Relaxed structures: InGa3Se3S

Biaxial strain was applied to InGa3Se3S in the (0001) plane. Positive strain is tensile. Indices refer to the conventional cell of the ordered crystal (P3m1). The atoms and the rest of the lattice relaxed, so that the only stress is the imposed one.

InGa3Se3S (P3m1), +0.75% biaxial strain in the (0001) plane, relaxed in PBE+D3(BJ) (GPAW):
{"group": "P3m1", "cell": {"a": 3.821, "c": 15.869}, "sites": [["Ga", "1a", 0, 0, 0.5848], ["Ga", "1b", "1/3", "2/3", 0.0812], ["Ga", "1b", "1/3", "2/3", 0.9264], ["In", "1a", 0, 0, 0.4202], ["S", "1a", 0, 0, 0.1436], ["Se", "1a", 0, 0, 0.8531], ["Se", "1c", "2/3", "1/3", 0.3322], ["Se", "1c", "2/3", "1/3", 0.6586]]}

InGa3Se3S (P3m1), +1.5% biaxial strain in the (0001) plane, relaxed in PBE+D3(BJ) (GPAW):
{"group": "P3m1", "cell": {"a": 3.85, "c": 15.786}, "sites": [["Ga", "1a", 0, 0, 0.5852], ["Ga", "1b", "1/3", "2/3", 0.0817], ["Ga", "1b", "1/3", "2/3", 0.926], ["In", "1a", 0, 0, 0.4196], ["S", "1a", 0, 0, 0.1434], ["Se", "1a", 0, 0, 0.8533], ["Se", "1c", "2/3", "1/3", 0.3322], ["Se", "1c", "2/3", "1/3", 0.6586]]}

InGa3Se3S (P3m1), +2.25% biaxial strain in the (0001) plane, relaxed in PBE+D3(BJ) (GPAW):
{"group": "P3m1", "cell": {"a": 3.878, "c": 15.701}, "sites": [["Ga", "1a", 0, 0, 0.5856], ["Ga", "1b", "1/3", "2/3", 0.0822], ["Ga", "1b", "1/3", "2/3", 0.9255], ["In", "1a", 0, 0, 0.4191], ["S", "1a", 0, 0, 0.1432], ["Se", "1a", 0, 0, 0.8533], ["Se", "1c", "2/3", "1/3", 0.3323], ["Se", "1c", "2/3", "1/3", 0.6586]]}

InGa3Se3S (P3m1), +2.25% biaxial strain in the (0001) plane, other dimensions held, relaxed in PBE+D3(BJ) (GPAW):
{"group": "P3m1", "cell": {"a": 3.878, "c": 15.943}, "sites": [["Ga", "1a", 0, 0, 0.5845], ["Ga", "1b", "1/3", "2/3", 0.0811], ["Ga", "1b", "1/3", "2/3", 0.9265], ["In", "1a", 0, 0, 0.4201], ["S", "1a", 0, 0, 0.1416], ["Se", "1a", 0, 0, 0.8551], ["Se", "1c", "2/3", "1/3", 0.3344], ["Se", "1c", "2/3", "1/3", 0.6567]]}
